Relaxed structures: HfZrSnSe6

The Sn and Hf atoms of HfZrSnSe6 were arranged in different patterns on the sites that they share. All patterns used one cell of 18 atoms with 4 of these sites, and the atoms and the lattice relaxed.

HfZrSnSe6 (R3), relaxed in HSE06+D3 (VASP):
{"group": "R3", "cell": {"a": 6.552, "c": 19.205}, "sites": [["Hf", "3a", 0, 0, 0.0002], ["Se", "9b", 0.0041, 0.336, 0.7483], ["Se", "9b", 0.0046, 0.6676, 0.585], ["Sn", "3a", 0, 0, 0.3334], ["Zr", "3a", 0, 0, 0.6664]]}

HfZrSnSe6 (R3), relaxed in rev-vdW-DF2 (VASP):
{"group": "R3", "cell": {"a": 6.583, "c": 18.493}, "sites": [["Hf", "3a", 0, 0, 0.9998], ["Se", "9b", 0.0025, 0.3419, 0.5803], ["Se", "9b", 0.0039, 0.6612, 0.753], ["Sn", "3a", 0, 0, 0.6667], ["Zr", "3a", 0, 0, 0.3336]]}

HfZrSnSe6 (R-3), R-3 order with 100% unlike pairs, relaxed in rev-vdW-DF2 (VASP):
{"group": "R-3", "cell": {"a": 6.588, "c": 36.849}, "sites": [["Hf", "6c", 0, 0, 0.0834], ["Se", "18f", 0.0028, 0.659, 0.5399], ["Se", "18f", 0.0036, 0.342, 0.6266], ["Sn", "6c", 0, 0, 0.4171], ["Zr", "6c", 0, 0, 0.2502]]}

HfZrSnSe6 (R-3), R-3 order with 100% unlike pairs, relaxed in r2SCAN+D3(BJ) (VASP):
{"group": "R-3", "cell": {"a": 6.571, "c": 37.48}, "sites": [["Hf", "6c", 0, 0, 0.0833], ["Se", "18f", 0.0009, 0.3292, 0.9586], ["Se", "18f", 0.0023, 0.6725, 0.8748], ["Sn", "6c", 0, 0, 0.4167], ["Zr", "6c", 0, 0, 0.2502]]}

HfZrSnSe6 (R-3), R-3 order with 0% unlike pairs, relaxed in HSE06+D3 (VASP):
{"group": "R-3", "cell": {"a": 6.549, "c": 38.302}, "sites": [["Hf", "6c", 0, 0, 0.1668], ["Se", "18f", 0.0001, 0.3353, 0.0413], ["Se", "18f", 0.0005, 0.3363, 0.5404], ["Sn", "6c", 0, 0, 0.3333], ["Zr", "3a", 0, 0, 0], ["Zr", "3b", 0, 0, 0.5]]}

HfZrSnSe6 (R-3), R-3 order with 0% unlike pairs, relaxed in rev-vdW-DF2 (VASP):
{"group": "R-3", "cell": {"a": 6.572, "c": 37.101}, "sites": [["Hf", "6c", 0, 0, 0.1668], ["Se", "18f", 0.0003, 0.3314, 0.0437], ["Se", "18f", 0.0008, 0.3366, 0.5422], ["Sn", "6c", 0, 0, 0.3333], ["Zr", "3a", 0, 0, 0], ["Zr", "3b", 0, 0, 0.5]]}

HfZrSnSe6 (R-3), R-3 order with 0% unlike pairs, relaxed in r2SCAN+D3(BJ) (VASP):
{"group": "R-3", "cell": {"a": 6.567, "c": 37.392}, "sites": [["Hf", "6c", 0, 0, 0.3332], ["Se", "18f", 0.0002, 0.6654, 0.5425], ["Se", "18f", 0.0007, 0.6637, 0.0413], ["Sn", "6c", 0, 0, 0.1667], ["Zr", "3a", 0, 0, 0], ["Zr", "3b", 0, 0, 0.5]]}
